Relaxed structures: SnO

Biaxial strain was applied to SnO in the (100) plane. Positive strain is tensile. The atoms and the rest of the lattice relaxed, so that the only stress is the imposed one.

SnO (P4/nmm), -1.6% biaxial strain in the (100) plane, relaxed in PBE+D3(BJ) (VASP):
{"group": "Pmmn", "origin": 2, "cell": {"a": 3.777, "b": 3.9, "c": 4.672}, "sites": [["O", "2a", 0.25, 0.25, 0.9937], ["Sn", "2b", 0.25, 0.75, 0.7521]]}

SnO (P4/nmm), -0.8% biaxial strain in the (100) plane, relaxed in PBE+D3(BJ) (VASP):
{"group": "Pmmn", "origin": 2, "cell": {"a": 3.808, "b": 3.869, "c": 4.71}, "sites": [["O", "2a", 0.25, 0.25, 0.9969], ["Sn", "2b", 0.25, 0.75, 0.7537]]}

SnO (P4/nmm), +0.8% biaxial strain in the (100) plane, relaxed in PBE+D3(BJ) (VASP):
{"group": "Pmmn", "origin": 2, "cell": {"a": 3.807, "b": 3.869, "c": 4.786}, "sites": [["O", "2a", 0.25, 0.25, 0.9969], ["Sn", "2b", 0.25, 0.75, 0.7569]]}

SnO (P4/nmm), +1.6% biaxial strain in the (100) plane, relaxed in PBE+D3(BJ) (VASP):
{"group": "Pmmn", "origin": 2, "cell": {"a": 3.775, "b": 3.9, "c": 4.824}, "sites": [["O", "2a", 0.25, 0.25, 0.9937], ["Sn", "2b", 0.25, 0.75, 0.7585]]}

SnO (P4/nmm), +1.6% biaxial strain in the (100) plane, other dimensions held, relaxed in PBE+D3(BJ) (VASP):
{"group": "Pmmn", "origin": 2, "cell": {"a": 3.838, "b": 3.9, "c": 4.824}, "sites": [["O", "2a", 0.25, 0.25, 0.997], ["Sn", "2b", 0.25, 0.75, 0.7604]]}
